Relaxed structures: BiSb3Te6

In a sheet of BiSb3Te6, one Te atom in 12 (site 2 of 6) was replaced by Cl or I. All runs used one cell of 20 atoms, in which the atoms and the in-plane lattice relaxed.

Cl substituting for Te (site 2 of 6) in a sheet of BiSb3Te6, 1 in 12, spin-polarized, relaxed in PBE (VASP):
20
Lattice="4.4041 7.5278 0 -8.8082 0 0 0 0 20.4426" pbc="T T F"
Te -6.676 1.356 6.547
Te -2.133 1.356 6.547
Te -4.404 4.98 6.519
Te 0 4.956 6.541
Sb -4.404 2.538 8.125
Sb 0 2.538 8.27
Bi -2.222 6.266 8.256
Bi 2.222 6.266 8.256
Te 0 0.011 10.305
Te -6.576 3.751 10.253
Te -2.232 3.751 10.253
Te -4.404 0.027 10.464
Sb 0 5.054 12.129
Sb -4.404 5.013 12.221
Sb -6.567 1.212 12.304
Sb -2.241 1.212 12.304
Cl 0 2.491 13.671
Te -4.404 2.467 13.935
Te -2.175 6.252 13.894
Te 2.175 6.252 13.894

I substituting for Te (site 2 of 6) in a sheet of BiSb3Te6, 1 in 12, relaxed in PBE (VASP):
20
Lattice="4.4507 7.5506 0 -8.9014 0 0 0 0 20.4426" pbc="T T F"
Te -4.451 4.976 6.504
Te -6.733 1.361 6.57
Te -2.168 1.361 6.57
Te 0 5.013 6.565
Sb -4.451 2.576 8.126
Sb 0 2.563 8.24
Bi -2.268 6.292 8.268
Bi 2.268 6.292 8.268
Te -6.644 3.757 10.238
Te -2.258 3.757 10.238
Te 0 0.015 10.295
Te -4.451 0.006 10.386
Sb -4.451 5.016 12.146
Sb 0 5.078 12.085
Sb -6.59 1.174 12.265
Sb -2.311 1.174 12.265
Te -2.188 6.258 13.837
Te 2.188 6.258 13.837
Te -4.451 2.45 13.883
I 0 2.575 14.102
